Computed properties of SrCaHfMnO6 (Pmmm)

This crystal was derived from Sr2TiMnO6 (P4/mmm; itself made from SrTiO3 by substitution) by replacing 50% of the Sr by Ca in an ordered pattern, then replacing Ti by Hf.

We optimised the atoms and lattice with plane-wave PBEsol in VASP, keeping the symmetry. For comparison we relaxed it with the machine-learned potential MACE-MPA-0.

Computing times, on virtual CPUs of a shared server
Method | k-points | One run
PBEsol (VASP) | 6×6×8 | 3.8 min on 6 CPUs
MACE-MPA-0 | n/a | under 1 s on 1 CPU
One run is the wall time to compute the 10-atom cell from scratch, at fixed geometry with those k-points, plus any analysis of its bands, orbitals and charges, which differs between methods.

A machine-learned potential finds that this structure, once disturbed, distorts and gains at least 40 meV per atom. The density of states is a broadened average over interpolated bands, and can be 20% or more from the value at the Fermi level itself. The orbitals' densities at the program's own Fermi level add up to more than the PBEsol density of states. Two such values in three are over 10% too low, and some by half. PBEsol often misses the gap of magnetic compounds like this one. The formation energy's elemental references include antiferromagnetic fcc Mn. The spins were started parallel, and another order may lie lower.

The crystal is orthorhombic (Pmmm). Its primitive cell in extended XYZ format, in Å:
10
Lattice="0 0 -5.4996 0 5.4854 0 3.9813 0 0" pbc="T T T"
O 1.991 4.043 -4.076
O 1.991 1.442 -4.076
O 0 2.743 -2.75
O 1.991 1.442 -1.424
O 1.991 4.043 -1.424
O 0 0 0
Hf 1.991 0 0
Mn 1.991 2.743 -2.75
Ca 0 2.743 0
Sr 0 0 -2.75

At 0 K, MACE-MPA-0 finds it unstable, with imaginary vibration at the zone centre (down to 162i cm⁻¹).

Formation energy (eV/atom): PBEsol gives −2.878
Spin moment per atom (μB): PBEsol gives 0.30
Volume per atom (Å³): PBEsol gives 12.01, MACE-MPA-0 gives 12.62
Density of states at E_F (states/eV per atom): PBEsol gives 0.05

It has no band gap in PBEsol, and the states at the Fermi level are mainly Mn d and O p.